La2NiS4 (Fmmm)

La2NiS4 was built from La2NiO4 (I4/mmm) by replacing O by S.

How was it computed?
Structure relaxed by HSE06 in our DFT code. Also run on that structure: r2SCAN+rVV10 (VASP). Relaxed separately: r2SCAN (our DFT code).

Computing times, on virtual CPUs of a shared AMD EPYC server
Method | k-points | One run
HSE06 (our DFT code) | 5×5×5 | 50 s on 12 CPUs
r2SCAN (our DFT code) | 5×5×5 | 1.8 min on 1 CPU
r2SCAN+rVV10 (VASP) | 5×5×5 | not given
MN15-L (VASP) | 5×5×5 | not given
PBEsol+DMFT (w2dynamics) | 8×8×8 | not given
One run is the wall time to compute the 14-atom cell from scratch, at fixed geometry with those k-points, plus any analysis of its bands, orbitals and charges, which differs between methods. DMFT's k-points and times are for primitive cells, which can have fewer atoms, and one run covers its bands and all the iterations of its loop.

To within 0.02 Å, the relaxed crystal has the higher symmetry I4/mmm. A machine-learned potential finds that this structure, once disturbed, distorts and gains at least 26 meV per atom. In a test of crystals so near a higher symmetry, about one in twenty had stopped over 1 meV per atom short of its minimum. The formation energy's elemental references include the S8 molecule. Bulk La2NiS4 was computed with one antiparallel order, which can lower its symmetry. At its relaxed geometry under PBEsol, the parallel order ends within 15 meV per magnetic atom, so the true order is left open. That test may not hold for HSE06, which finds much larger moments. A review of the runs doubts the band gap from HSE06 (our DFT code), as the k-points may have missed a band edge, or a crossing of bands.

Where are the atoms?
The crystal is orthorhombic (Fmmm). Its 14-atom cell in POSCAR format:
La2NiS4
1.0
4.5235 -4.5235 0
4.5198 4.5198 0
2.2618 -2.2618 7.4066
S Ni La
8 2 4
Direct
0.75 0.25 0
0.75 0.75 0
0.8248 0 0.3504
0.1752 0 0.6496
0.25 0.75 0
0.25 0.25 0
0.3248 0.5 0.3504
0.6752 0.5 0.6496
0 0 0
0.5 0.5 0
0.6338 0 0.7324
0.3662 0 0.2676
0.1338 0.5 0.7324
0.8662 0.5 0.2676

What does the calculation predict?
Band gap (eV): HSE06 gives 1.66, r2SCAN gives 0.49, r2SCAN+rVV10 gives 0.47
Formation energy (eV/atom): HSE06 gives −1.910, r2SCAN gives −1.913
Volume per atom (Å³): HSE06 gives 21.63, r2SCAN gives 21.56

Local-orbital PBEsol in the program CP2K disagrees on the band gap, giving 0.00 eV. LDA in the program VASP disagrees on the band gap, giving 0.00 eV. Dynamical mean-field theory (PBEsol+DMFT in w2dynamics; U = 8.9 eV and J = 0.93 eV on Ni d; a static U of 3 eV on S p; no 4f states) describes the paramagnet at 600 K. Such results depend on U and J, and some true Mott insulators stay metals. The paramagnet is a metal whose quasiparticles are damped, so its mass enhancement is rough. It has a mass enhancement of 2.7 and no large unscreened d moment.